Trigonal ScNaTe2 from first principles

This crystal was built from ScAgTe2 (P-3m1) by replacing Ag by Na.

Method
We optimised the atoms and lattice with plane-wave r2SCAN in VASP, keeping the symmetry. We then ran G0W0@r2SCAN (VASP) on the result.

Computing times, on virtual CPUs of a shared AMD EPYC server
Method | k-points | One run
r2SCAN (VASP) | 9×9×5 | 82 s on 1 CPU
HLE17 (VASP) | 9×9×5 | 2.7 min on 1 CPU
mBJ (VASP) | 9×9×5 | 3.5 min on 1 CPU
B1WC (VASP) | 5×5×3 | 1.8 min on 4 CPUs
HSE06 (VASP) | 5×5×3 | 2.6 min on 4 CPUs
G0W0@r2SCAN (VASP) | 4×4×2 | 6.4 min on 16 CPUs
evGW@r2SCAN (VASP) | 4×4×2 | 6.6 min on 8 CPUs
One run is the wall time to compute the 4-atom cell from scratch, at fixed geometry with those k-points, plus any analysis of its bands, orbitals and charges, which differs between methods.

The G0W0@r2SCAN gap is rough, as its basis and k-mesh aren't fully converged. Spin-orbit coupling is left out of the properties listed below, though the crystal holds Te. For the thermal conductivity, force constants were fitted to randomly displaced supercells, with k-meshes of their own, for the phonons' Boltzmann equation with three-phonon, four-phonon and isotope scattering. The crystal is perfect, ordered and at its 0 K volume, and conduction and scattering by electrons are left out. With r2SCAN or PBEsol, half of about 90 measured crystals came within a fifth and nine in ten within a factor of 2, not counting the softest and most anharmonic, for which no value is given. Where no program gave Born charges under r2SCAN, PBEsol's were used, which in eleven tests changed a value by up to 4%. A learned potential lacks long-range dipole forces, and is typically 10 to 25% from DFT.

Properties
Method | Band gap (eV) | Formation energy (eV/atom) | Volume per atom (Å³) | Mean lattice thermal conductivity at 300 K (W/(m K))
r2SCAN | 1.01 | −1.423 | 29.07 | 3.01
G0W0@r2SCAN | 1.96 | n/a | n/a | n/a

In r2SCAN the gap is indirect; the valence edge is mainly Te p; the conduction edge is mainly Sc d. evGW@r2SCAN tends to overestimate gaps. The self-consistent evGW@r2SCAN in the program VASP gives a band gap of 2.46 eV. LDA in the program GPAW disagrees on the band gap, giving 0.42 eV. Local-orbital vdW-DF2 in the program SIESTA disagrees on the volume per atom, giving 31.31 Å³.

Stability
At 0 K, PBEsol in the program VASP finds no imaginary vibration at the zone centre.

Structure
data_ScNaTe2
_symmetry_space_group_name_H-M 'P-3m1'
_symmetry_Int_Tables_number 164
_cell_length_a 4.217
_cell_length_b 4.217
_cell_length_c 7.55
_cell_angle_alpha 90
_cell_angle_beta 90
_cell_angle_gamma 120
loop_
_atom_site_label
_atom_site_fract_x
_atom_site_fract_y
_atom_site_fract_z
Sc1 0 0 0.5
Na1 0 0 0
Te1 0.3333 0.6667 0.2789